Relaxed structures: Cd5S2SeTe2

A uniaxial stress strained Cd5S2SeTe2 along [0001]. Positive strain is tensile. Indices refer to the conventional cell of the ordered crystal (R3m). The atoms and the rest of the lattice relaxed, so that the only stress is the imposed one.

Cd5S2SeTe2 (R3m), relaxed in r2SCAN (our DFT code):
{"group": "R3m", "cell": {"a": 4.381, "c": 53.826}, "sites": [["Cd", "3a", 0, 0, 0.2043], ["Cd", "3a", 0, 0, 0.4036], ["Cd", "3a", 0, 0, 0.5981], ["Cd", "3a", 0, 0, 0.7971], ["Cd", "3a", 0, 0, 0.9964], ["S", "3a", 0, 0, 0.5507], ["S", "3a", 0, 0, 0.75], ["Se", "3a", 0, 0, 0.9473], ["Te", "3a", 0, 0, 0.1517], ["Te", "3a", 0, 0, 0.3509]]}

Cd5S2SeTe2 (R3m), relaxed in PBEsol (our DFT code):
{"group": "R3m", "cell": {"a": 4.338, "c": 53.35}, "sites": [["Cd", "3a", 0, 0, 0.0036], ["Cd", "3a", 0, 0, 0.203], ["Cd", "3a", 0, 0, 0.402], ["Cd", "3a", 0, 0, 0.5964], ["Cd", "3a", 0, 0, 0.7957], ["S", "3a", 0, 0, 0.2501], ["S", "3a", 0, 0, 0.4493], ["Se", "3a", 0, 0, 0.0527], ["Te", "3a", 0, 0, 0.649], ["Te", "3a", 0, 0, 0.8483]]}

Cd5S2SeTe2 (R3m), relaxed in LDA (SIESTA):
{"group": "R3m", "cell": {"a": 4.297, "c": 52.871}, "sites": [["Cd", "3a", 0, 0, 0.0036], ["Cd", "3a", 0, 0, 0.2031], ["Cd", "3a", 0, 0, 0.4022], ["Cd", "3a", 0, 0, 0.5961], ["Cd", "3a", 0, 0, 0.7956], ["S", "3a", 0, 0, 0.2501], ["S", "3a", 0, 0, 0.4495], ["Se", "3a", 0, 0, 0.0527], ["Te", "3a", 0, 0, 0.6488], ["Te", "3a", 0, 0, 0.8482]]}

Cd5S2SeTe2 (R3m), -0.75% uniaxial strain along [0001], relaxed in r2SCAN (our DFT code):
{"group": "R3m", "cell": {"a": 4.391, "c": 53.426}, "sites": [["Cd", "3a", 0, 0, 0.0035], ["Cd", "3a", 0, 0, 0.2028], ["Cd", "3a", 0, 0, 0.4018], ["Cd", "3a", 0, 0, 0.5963], ["Cd", "3a", 0, 0, 0.7955], ["S", "3a", 0, 0, 0.2502], ["S", "3a", 0, 0, 0.4494], ["Se", "3a", 0, 0, 0.0529], ["Te", "3a", 0, 0, 0.6492], ["Te", "3a", 0, 0, 0.8484]]}

Cd5S2SeTe2 (R3m), -0.75% uniaxial strain along [0001], relaxed in PBEsol (our DFT code):
{"group": "R3m", "cell": {"a": 4.348, "c": 52.95}, "sites": [["Cd", "3a", 0, 0, 0.0035], ["Cd", "3a", 0, 0, 0.2029], ["Cd", "3a", 0, 0, 0.4018], ["Cd", "3a", 0, 0, 0.5962], ["Cd", "3a", 0, 0, 0.7955], ["S", "3a", 0, 0, 0.2502], ["S", "3a", 0, 0, 0.4495], ["Se", "3a", 0, 0, 0.0528], ["Te", "3a", 0, 0, 0.6491], ["Te", "3a", 0, 0, 0.8484]]}

Cd5S2SeTe2 (R3m), -0.75% uniaxial strain along [0001], relaxed in LDA (SIESTA):
{"group": "R3m", "cell": {"a": 4.308, "c": 52.475}, "sites": [["Cd", "3a", 0, 0, 0.2046], ["Cd", "3a", 0, 0, 0.404], ["Cd", "3a", 0, 0, 0.5979], ["Cd", "3a", 0, 0, 0.797], ["Cd", "3a", 0, 0, 0.9965], ["S", "3a", 0, 0, 0.5503], ["S", "3a", 0, 0, 0.7497], ["Se", "3a", 0, 0, 0.9471], ["Te", "3a", 0, 0, 0.1517], ["Te", "3a", 0, 0, 0.3511]]}

Cd5S2SeTe2 (R3m), -1.5% uniaxial strain along [0001], relaxed in r2SCAN (our DFT code):
{"group": "R3m", "cell": {"a": 4.402, "c": 53.022}, "sites": [["Cd", "3a", 0, 0, 0.0034], ["Cd", "3a", 0, 0, 0.2027], ["Cd", "3a", 0, 0, 0.4016], ["Cd", "3a", 0, 0, 0.5961], ["Cd", "3a", 0, 0, 0.7954], ["S", "3a", 0, 0, 0.2504], ["S", "3a", 0, 0, 0.4496], ["Se", "3a", 0, 0, 0.0531], ["Te", "3a", 0, 0, 0.6493], ["Te", "3a", 0, 0, 0.8485]]}

Cd5S2SeTe2 (R3m), -1.5% uniaxial strain along [0001], relaxed in PBEsol (our DFT code):
{"group": "R3m", "cell": {"a": 4.359, "c": 52.549}, "sites": [["Cd", "3a", 0, 0, 0.0034], ["Cd", "3a", 0, 0, 0.2027], ["Cd", "3a", 0, 0, 0.4017], ["Cd", "3a", 0, 0, 0.5961], ["Cd", "3a", 0, 0, 0.7954], ["S", "3a", 0, 0, 0.2504], ["S", "3a", 0, 0, 0.4496], ["Se", "3a", 0, 0, 0.053], ["Te", "3a", 0, 0, 0.6492], ["Te", "3a", 0, 0, 0.8485]]}

Cd5S2SeTe2 (R3m), -1.5% uniaxial strain along [0001], relaxed in LDA (SIESTA):
{"group": "R3m", "cell": {"a": 4.318, "c": 52.079}, "sites": [["Cd", "3a", 0, 0, 0.0033], ["Cd", "3a", 0, 0, 0.2029], ["Cd", "3a", 0, 0, 0.4019], ["Cd", "3a", 0, 0, 0.5958], ["Cd", "3a", 0, 0, 0.7952], ["S", "3a", 0, 0, 0.2505], ["S", "3a", 0, 0, 0.4498], ["Se", "3a", 0, 0, 0.0531], ["Te", "3a", 0, 0, 0.649], ["Te", "3a", 0, 0, 0.8484]]}

Cd5S2SeTe2 (R3m), -2.25% uniaxial strain along [0001], relaxed in r2SCAN (our DFT code):
{"group": "R3m", "cell": {"a": 4.412, "c": 52.619}, "sites": [["Cd", "3a", 0, 0, 0.0033], ["Cd", "3a", 0, 0, 0.2025], ["Cd", "3a", 0, 0, 0.4015], ["Cd", "3a", 0, 0, 0.5959], ["Cd", "3a", 0, 0, 0.7952], ["S", "3a", 0, 0, 0.2505], ["S", "3a", 0, 0, 0.4497], ["Se", "3a", 0, 0, 0.0532], ["Te", "3a", 0, 0, 0.6494], ["Te", "3a", 0, 0, 0.8486]]}

Cd5S2SeTe2 (R3m), -2.25% uniaxial strain along [0001], relaxed in PBEsol (our DFT code):
{"group": "R3m", "cell": {"a": 4.369, "c": 52.149}, "sites": [["Cd", "3a", 0, 0, 0.0032], ["Cd", "3a", 0, 0, 0.2026], ["Cd", "3a", 0, 0, 0.4016], ["Cd", "3a", 0, 0, 0.5959], ["Cd", "3a", 0, 0, 0.7952], ["S", "3a", 0, 0, 0.2506], ["S", "3a", 0, 0, 0.4498], ["Se", "3a", 0, 0, 0.0532], ["Te", "3a", 0, 0, 0.6493], ["Te", "3a", 0, 0, 0.8486]]}

Cd5S2SeTe2 (R3m), -2.25% uniaxial strain along [0001], relaxed in LDA (SIESTA):
{"group": "R3m", "cell": {"a": 4.329, "c": 51.682}, "sites": [["Cd", "3a", 0, 0, 0.0032], ["Cd", "3a", 0, 0, 0.2028], ["Cd", "3a", 0, 0, 0.4018], ["Cd", "3a", 0, 0, 0.5956], ["Cd", "3a", 0, 0, 0.795], ["S", "3a", 0, 0, 0.2507], ["S", "3a", 0, 0, 0.45], ["Se", "3a", 0, 0, 0.0533], ["Te", "3a", 0, 0, 0.6492], ["Te", "3a", 0, 0, 0.8485]]}

Cd5S2SeTe2 (R3m), -2.25% uniaxial strain along [0001], other dimensions held, relaxed in r2SCAN (our DFT code):
{"group": "R3m", "cell": {"a": 4.382, "c": 52.619}, "sites": [["Cd", "3a", 0, 0, 0.2048], ["Cd", "3a", 0, 0, 0.404], ["Cd", "3a", 0, 0, 0.5984], ["Cd", "3a", 0, 0, 0.7973], ["Cd", "3a", 0, 0, 0.9966], ["S", "3a", 0, 0, 0.5503], ["S", "3a", 0, 0, 0.7495], ["Se", "3a", 0, 0, 0.9468], ["Te", "3a", 0, 0, 0.1515], ["Te", "3a", 0, 0, 0.3507]]}

Cd5S2SeTe2 (R3m), -2.25% uniaxial strain along [0001], other dimensions held, relaxed in PBEsol (our DFT code):
{"group": "R3m", "cell": {"a": 4.338, "c": 52.149}, "sites": [["Cd", "3a", 0, 0, 0.2048], ["Cd", "3a", 0, 0, 0.4041], ["Cd", "3a", 0, 0, 0.5983], ["Cd", "3a", 0, 0, 0.7973], ["Cd", "3a", 0, 0, 0.9966], ["S", "3a", 0, 0, 0.5502], ["S", "3a", 0, 0, 0.7495], ["Se", "3a", 0, 0, 0.9469], ["Te", "3a", 0, 0, 0.1515], ["Te", "3a", 0, 0, 0.3508]]}

Cd5S2SeTe2 (R3m), -2.25% uniaxial strain along [0001], other dimensions held, relaxed in LDA (SIESTA):
{"group": "R3m", "cell": {"a": 4.297, "c": 51.682}, "sites": [["Cd", "3a", 0, 0, 0.0033], ["Cd", "3a", 0, 0, 0.2029], ["Cd", "3a", 0, 0, 0.4019], ["Cd", "3a", 0, 0, 0.5956], ["Cd", "3a", 0, 0, 0.795], ["S", "3a", 0, 0, 0.2507], ["S", "3a", 0, 0, 0.45], ["Se", "3a", 0, 0, 0.0532], ["Te", "3a", 0, 0, 0.649], ["Te", "3a", 0, 0, 0.8484]]}
